Relaxed structures: TiPdZn2

In TiPdZn2, every Pd atom was replaced by Ir or Au. Each began in the structure of TiPdZn2, and the atoms and the lattice relaxed within its symmetry.

TiPdZn2 (F-43m), relaxed in LDA (Quantum ESPRESSO):
{"group": "F-43m", "cell": {"a": 6.041}, "sites": [["Pd", "4c", 0.25, 0.25, 0.25], ["Ti", "4a", 0, 0, 0], ["Zn", "4b", 0, 0, 0.5], ["Zn", "4d", 0.25, 0.25, 0.75]]}

TiPdZn2 (F-43m), relaxed in LAK (VASP):
{"group": "F-43m", "cell": {"a": 6.245}, "sites": [["Pd", "4c", 0.25, 0.25, 0.25], ["Ti", "4a", 0, 0, 0], ["Zn", "4b", 0, 0, 0.5], ["Zn", "4d", 0.25, 0.25, 0.75]]}

TiPdZn2 (F-43m), relaxed in SCAN+rVV10 (VASP):
{"group": "F-43m", "cell": {"a": 6.094}, "sites": [["Pd", "4c", 0.25, 0.25, 0.25], ["Ti", "4a", 0, 0, 0], ["Zn", "4b", 0, 0, 0.5], ["Zn", "4d", 0.25, 0.25, 0.75]]}

TiPdZn2 (F-43m), relaxed in vdW-DF (SIESTA):
{"group": "F-43m", "cell": {"a": 6.275}, "sites": [["Pd", "4c", 0.25, 0.25, 0.25], ["Ti", "4a", 0, 0, 0], ["Zn", "4b", 0, 0, 0.5], ["Zn", "4d", 0.25, 0.25, 0.75]]}

TiIrZn2 (F-43m), unstable to distortion according to a learned potential, relaxed in LDA (Quantum ESPRESSO):
{"group": "F-43m", "cell": {"a": 6.022}, "sites": [["Ir", "4c", 0.25, 0.25, 0.25], ["Ti", "4a", 0, 0, 0], ["Zn", "4b", 0, 0, 0.5], ["Zn", "4d", 0.25, 0.25, 0.75]]}

TiIrZn2 (F-43m), unstable to distortion according to a learned potential, relaxed in LAK (VASP):
{"group": "F-43m", "cell": {"a": 6.181}, "sites": [["Ir", "4c", 0.25, 0.25, 0.25], ["Ti", "4a", 0, 0, 0], ["Zn", "4b", 0, 0, 0.5], ["Zn", "4d", 0.25, 0.25, 0.75]]}

TiIrZn2 (F-43m), unstable to distortion according to a learned potential, relaxed in SCAN+rVV10 (VASP):
{"group": "F-43m", "cell": {"a": 6.05}, "sites": [["Ir", "4c", 0.25, 0.25, 0.25], ["Ti", "4a", 0, 0, 0], ["Zn", "4b", 0, 0, 0.5], ["Zn", "4d", 0.25, 0.25, 0.75]]}

TiIrZn2 (F-43m), unstable to distortion according to a learned potential, relaxed in vdW-DF (SIESTA):
{"group": "F-43m", "cell": {"a": 6.223}, "sites": [["Ir", "4c", 0.25, 0.25, 0.25], ["Ti", "4a", 0, 0, 0], ["Zn", "4b", 0, 0, 0.5], ["Zn", "4d", 0.25, 0.25, 0.75]]}

TiAuZn2 (F-43m), relaxed in LDA (Quantum ESPRESSO):
{"group": "F-43m", "cell": {"a": 6.155}, "sites": [["Au", "4c", 0.25, 0.25, 0.25], ["Ti", "4a", 0, 0, 0], ["Zn", "4b", 0, 0, 0.5], ["Zn", "4d", 0.25, 0.25, 0.75]]}

TiAuZn2 (F-43m), relaxed in LAK (VASP):
{"group": "F-43m", "cell": {"a": 6.361}, "sites": [["Au", "4c", 0.25, 0.25, 0.25], ["Ti", "4a", 0, 0, 0], ["Zn", "4b", 0, 0, 0.5], ["Zn", "4d", 0.25, 0.25, 0.75]]}

TiAuZn2 (F-43m), relaxed in SCAN+rVV10 (VASP):
{"group": "F-43m", "cell": {"a": 6.197}, "sites": [["Au", "4c", 0.25, 0.25, 0.25], ["Ti", "4a", 0, 0, 0], ["Zn", "4b", 0, 0, 0.5], ["Zn", "4d", 0.25, 0.25, 0.75]]}

TiAuZn2 (F-43m), relaxed in vdW-DF (SIESTA):
{"group": "F-43m", "cell": {"a": 6.385}, "sites": [["Au", "4c", 0.25, 0.25, 0.25], ["Ti", "4a", 0, 0, 0], ["Zn", "4b", 0, 0, 0.5], ["Zn", "4d", 0.25, 0.25, 0.75]]}

TiAuZn2 (F-43m), held on the lattice of TiPdZn2, relaxed in r2SCAN (our DFT code):
{"group": "F-43m", "cell": {"a": 6.143}, "sites": [["Au", "4c", 0.25, 0.25, 0.25], ["Ti", "4a", 0, 0, 0], ["Zn", "4b", 0, 0, 0.5], ["Zn", "4d", 0.25, 0.25, 0.75]]}

TiAuZn2 (F-43m), held on the lattice of TiPdZn2, relaxed in PBEsol (our DFT code):
{"group": "F-43m", "cell": {"a": 6.108}, "sites": [["Au", "4c", 0.25, 0.25, 0.25], ["Ti", "4a", 0, 0, 0], ["Zn", "4b", 0, 0, 0.5], ["Zn", "4d", 0.25, 0.25, 0.75]]}

TiAuZn2 (F-43m), held on the lattice of TiPdZn2, relaxed in LDA (Quantum ESPRESSO):
{"group": "F-43m", "cell": {"a": 6.041}, "sites": [["Au", "4c", 0.25, 0.25, 0.25], ["Ti", "4a", 0, 0, 0], ["Zn", "4b", 0, 0, 0.5], ["Zn", "4d", 0.25, 0.25, 0.75]]}

TiAuZn2 (F-43m), held on the lattice of TiPdZn2, relaxed in LAK (VASP):
{"group": "F-43m", "cell": {"a": 6.245}, "sites": [["Au", "4c", 0.25, 0.25, 0.25], ["Ti", "4a", 0, 0, 0], ["Zn", "4b", 0, 0, 0.5], ["Zn", "4d", 0.25, 0.25, 0.75]]}

TiAuZn2 (F-43m), held on the lattice of TiPdZn2, relaxed in SCAN+rVV10 (VASP):
{"group": "F-43m", "cell": {"a": 6.094}, "sites": [["Au", "4c", 0.25, 0.25, 0.25], ["Ti", "4a", 0, 0, 0], ["Zn", "4b", 0, 0, 0.5], ["Zn", "4d", 0.25, 0.25, 0.75]]}

TiAuZn2 (F-43m), held on the lattice of TiPdZn2, relaxed in vdW-DF (SIESTA):
{"group": "F-43m", "cell": {"a": 6.275}, "sites": [["Au", "4c", 0.25, 0.25, 0.25], ["Ti", "4a", 0, 0, 0], ["Zn", "4b", 0, 0, 0.5], ["Zn", "4d", 0.25, 0.25, 0.75]]}
